Relaxed structures: ZrSi3C2Ge2

In ZrSi3C2Ge2, every Zr atom was replaced by Hf, Ta or Pb. Each began in the structure of ZrSi3C2Ge2, and the atoms and the lattice relaxed within its symmetry.

ZrSi3C2Ge2 (P3m1), unstable to distortion according to a learned potential, relaxed in PBE (VASP):
{"group": "P3m1", "cell": {"a": 3.224, "c": 13.62}, "sites": [["C", "1b", "1/3", "2/3", 0.489], ["C", "1c", "2/3", "1/3", 0.6695], ["Ge", "1b", "1/3", "2/3", 0.8862], ["Ge", "1c", "2/3", "1/3", 0.1637], ["Si", "1b", "1/3", "2/3", 0.7056], ["Si", "1c", "2/3", "1/3", 0.5226], ["Si", "1c", "2/3", "1/3", 0.9903], ["Zr", "1b", "1/3", "2/3", 0.323]]}

HfSi3C2Ge2 (P3m1), unstable to distortion according to a learned potential, relaxed in PBE (VASP):
{"group": "P3m1", "cell": {"a": 3.219, "c": 13.574}, "sites": [["C", "1b", "1/3", "2/3", 0.4871], ["C", "1c", "2/3", "1/3", 0.6688], ["Ge", "1b", "1/3", "2/3", 0.8866], ["Ge", "1c", "2/3", "1/3", 0.1654], ["Hf", "1b", "1/3", "2/3", 0.3232], ["Si", "1b", "1/3", "2/3", 0.7059], ["Si", "1c", "2/3", "1/3", 0.522], ["Si", "1c", "2/3", "1/3", 0.9911]]}

TaSi3C2Ge2 (P3m1), unstable to distortion according to a learned potential, relaxed in PBE (VASP):
{"group": "P3m1", "cell": {"a": 3.023, "c": 15.307}, "sites": [["C", "1b", "1/3", "2/3", 0.4806], ["C", "1c", "2/3", "1/3", 0.6465], ["Ge", "1b", "1/3", "2/3", 0.8529], ["Ge", "1c", "2/3", "1/3", 0.1931], ["Si", "1b", "1/3", "2/3", 0.688], ["Si", "1c", "2/3", "1/3", 0.0256], ["Si", "1c", "2/3", "1/3", 0.5203], ["Ta", "1b", "1/3", "2/3", 0.3429]]}

PbSi3C2Ge2 (P3m1), unstable to distortion according to a learned potential, relaxed in PBE (VASP):
{"group": "P3m1", "cell": {"a": 3.198, "c": 15.172}, "sites": [["C", "1b", "1/3", "2/3", 0.5104], ["C", "1c", "2/3", "1/3", 0.6735], ["Ge", "1b", "1/3", "2/3", 0.8693], ["Ge", "1c", "2/3", "1/3", 0.131], ["Pb", "1b", "1/3", "2/3", 0.347], ["Si", "1b", "1/3", "2/3", 0.7065], ["Si", "1c", "2/3", "1/3", 0.5418], ["Si", "1c", "2/3", "1/3", 0.9706]]}
